Crystal record: MoAu2 (P6/mmm)

This crystal was modelled from MoNi2 (P6/mmm) by replacing Ni by Au.

Method
Structure relaxed by r2SCAN in the program VASP. Relaxed separately: PBEsol (VASP) and the machine-learned potential MACE-MPA-0.

Computing times, on virtual CPUs of a shared Intel Xeon server
Method | k-points | One run
r2SCAN (VASP) | 10×10×14 | not given
r2SCAN (GPAW) | 10×10×14 | 94 s on 8 CPUs
PBEsol (VASP) | 10×10×14 | not given
r2SCAN+SOC (VASP) | 10×10×14 | not given
TPSS (VASP) | 10×10×14 | not given
rMGGAC (VASP) | 10×10×14 | not given
RPA@PBEsol (VASP) | n/a | not given
MACE-MPA-0 | n/a | under 1 s on 1 CPU
One run is the wall time to compute the 3-atom cell from scratch, at fixed geometry with those k-points, plus any analysis of its bands, orbitals and charges, which differs between methods. The RPA's time for a cell covers about twenty starts of its program, on the primitive cell and several k-meshes, which count as one run.

A machine-learned potential finds that this structure, once disturbed, distorts and gains at least 43 meV per atom. r2SCAN tends to overstate a metal's moments. The Fermi velocity is from interpolated bands, which at times puts it 10 to 20% too low. The density of states is a broadened average over interpolated bands, and can be 20% or more from the value at the Fermi level itself. The spins were started parallel, and another order may lie lower.

Structure
The crystal is hexagonal (P6/mmm). Its primitive cell in JSON:
{"lattice_angstrom": [[4.6557, 0.0, 0.0], [-2.3278, 4.0319, 0.0], [0.0, 0.0, 2.6865]], "species": ["Au", "Au", "Mo"], "fractional": [[0.3333, 0.6667, 0.5], [0.6667, 0.3333, 0.5], [0.0, 0.0, 0.0]]}

Properties
Formation energy (eV/atom): r2SCAN gives 0.340, PBEsol gives 0.286, MACE-MPA-0 gives 0.331
Spin moment per atom (μB): r2SCAN gives 0.30, PBEsol gives 0.09
Volume per atom (Å³): r2SCAN gives 16.81, PBEsol gives 16.32, MACE-MPA-0 gives 16.96
Bulk modulus (GPa): MACE-MPA-0 gives 178
Density of states at E_F (states/eV per atom): r2SCAN gives 0.81, PBEsol gives 1.09
Mean Fermi velocity (10⁵ m/s): r2SCAN gives 3.6, PBEsol gives 2.9

It has no band gap in r2SCAN, and the states at the Fermi level are mainly Mo d and Au d. The hybrid HSE06 in the program VASP has no result, as it failed a test of convergence.

Stability
At 0 K, MACE-MPA-0 finds it unstable, with imaginary vibration in a supercell of 48 atoms (down to 179i cm⁻¹). In r2SCAN it is unstable against its elements. The RPA's numerical error is about 5 meV per atom in a crystal with a clear gap and 15 in one without, or at times three times that, so it doesn't resolve smaller differences. In RPA@PBEsol (VASP), at the r2SCAN geometry and so with some strain energy, this crystal's formation energy from the elements is 0.308 eV/atom.